Relaxed structures: In3GaAs4

In In3GaAs4 at 6 GPa, every As atom was replaced by N, P or Sb. Each began in the structure of In3GaAs4, and the atoms and the lattice relaxed at 6 GPa within its symmetry.

In3GaN4 (Amm2), at 6 GPa, relaxed in PBE (VASP):
{"group": "Amm2", "cell": {"a": 3.429, "b": 6.879, "c": 9.745}, "sites": [["Ga", "2b", 0.5, 0, 0.6261], ["In", "2b", 0.5, 0, 0.126], ["In", "4d", 0, 0.2492, 0.3749], ["N", "2a", 0, 0, 0.5142], ["N", "2a", 0, 0, 0.9998], ["N", "4e", 0.5, 0.2344, 0.742]]}

In3GaP4 (Amm2), at 6 GPa, relaxed in PBE (VASP):
{"group": "Amm2", "cell": {"a": 4.021, "b": 8.056, "c": 11.398}, "sites": [["Ga", "2b", 0.5, 0, 0.6247], ["In", "2b", 0.5, 0, 0.1263], ["In", "4d", 0, 0.2484, 0.375], ["P", "2a", 0, 0, 0.5105], ["P", "2a", 0, 0, 0.9999], ["P", "4e", 0.5, 0.2385, 0.7443]]}

In3GaSb4 (Amm2), at 6 GPa, relaxed in PBE (VASP):
{"group": "Amm2", "cell": {"a": 4.437, "b": 8.896, "c": 12.559}, "sites": [["Ga", "2b", 0.5, 0, 0.6241], ["In", "2b", 0.5, 0, 0.1268], ["In", "4d", 0, 0.2477, 0.3751], ["Sb", "2a", 0, 0, 0.5089], ["Sb", "2a", 0, 0, 0.9996], ["Sb", "4e", 0.5, 0.2399, 0.7452]]}
